Relaxed structures: TaS2

A uniaxial stress strained TaS2 along [1-100]. Positive strain is tensile. The atoms and the rest of the lattice relaxed, so that the only stress is the imposed one.

TaS2 (P-3m1), -1% uniaxial strain along [1-100], relaxed in PBE+D3(BJ) (our DFT code):
{"group": "C2/m", "cell": {"a": 5.706, "b": 3.334, "c": 5.793, "beta": 90.27}, "sites": [["S", "4i", "1/6", 0.5, 0.2678], ["Ta", "2a", 0, 0, 0]]}

TaS2 (P-3m1), -1% uniaxial strain along [1-100], relaxed in LDA (SIESTA):
{"group": "C2/m", "cell": {"a": 5.648, "b": 3.3, "c": 5.672, "beta": 90.26}, "sites": [["S", "4i", 0.1666, 0.5, 0.2718], ["Ta", "2a", 0, 0, 0]]}

TaS2 (P-3m1), -0.5% uniaxial strain along [1-100], relaxed in PBE+D3(BJ) (our DFT code):
{"group": "C2/m", "cell": {"a": 5.735, "b": 3.331, "c": 5.788, "beta": 90.13}, "sites": [["S", "4i", 0.1667, 0.5, 0.2676], ["Ta", "2a", 0, 0, 0]]}

TaS2 (P-3m1), -0.5% uniaxial strain along [1-100], relaxed in LDA (SIESTA):
{"group": "C2/m", "cell": {"a": 5.676, "b": 3.297, "c": 5.668, "beta": 90.12}, "sites": [["S", "4i", 0.1666, 0.5, 0.2715], ["Ta", "2a", 0, 0, 0]]}

TaS2 (P-3m1), +0.5% uniaxial strain along [1-100], relaxed in PBE+D3(BJ) (our DFT code):
{"group": "C2/m", "cell": {"a": 5.793, "b": 3.325, "c": 5.778, "beta": 90.13}, "sites": [["S", "4i", 0.1667, 0.5, 0.7331], ["Ta", "2a", 0, 0, 0]]}

TaS2 (P-3m1), +0.5% uniaxial strain along [1-100], relaxed in LDA (SIESTA):
{"group": "C2/m", "cell": {"a": 5.733, "b": 3.291, "c": 5.656, "beta": 90.11}, "sites": [["S", "4i", 0.1668, 0.5, 0.7291], ["Ta", "2a", 0, 0, 0]]}

TaS2 (P-3m1), +1% uniaxial strain along [1-100], relaxed in PBE+D3(BJ) (our DFT code):
{"group": "C2/m", "cell": {"a": 5.822, "b": 3.322, "c": 5.773, "beta": 90.26}, "sites": [["S", "4i", 0.1667, 0.5, 0.7334], ["Ta", "2a", 0, 0, 0]]}

TaS2 (P-3m1), +1% uniaxial strain along [1-100], relaxed in r2SCAN+rVV10 (our DFT code):
{"group": "C2/m", "cell": {"a": 5.888, "b": 3.357, "c": 5.931, "beta": 90.27}, "sites": [["S", "4i", 0.1668, 0.5, 0.7448], ["Ta", "2a", 0, 0, 0]]}

TaS2 (P-3m1), +1% uniaxial strain along [1-100], relaxed in LDA (SIESTA):
{"group": "C2/m", "cell": {"a": 5.762, "b": 3.288, "c": 5.651, "beta": 90.22}, "sites": [["S", "4i", 0.1669, 0.5, 0.7294], ["Ta", "2a", 0, 0, 0]]}

TaS2 (P-3m1), +1% uniaxial strain along [1-100], other dimensions held, relaxed in PBE+D3(BJ) (our DFT code):
{"group": "C2/m", "cell": {"a": 5.822, "b": 3.328, "c": 5.783, "beta": 90.0}, "sites": [["S", "4i", 0.1677, 0.5, 0.734], ["Ta", "2a", 0, 0, 0]]}

TaS2 (P-3m1), +1% uniaxial strain along [1-100], other dimensions held, relaxed in LDA (SIESTA):
{"group": "C2/m", "cell": {"a": 5.762, "b": 3.294, "c": 5.662, "beta": 90.0}, "sites": [["S", "4i", 0.1677, 0.5, 0.7301], ["Ta", "2a", 0, 0, 0]]}
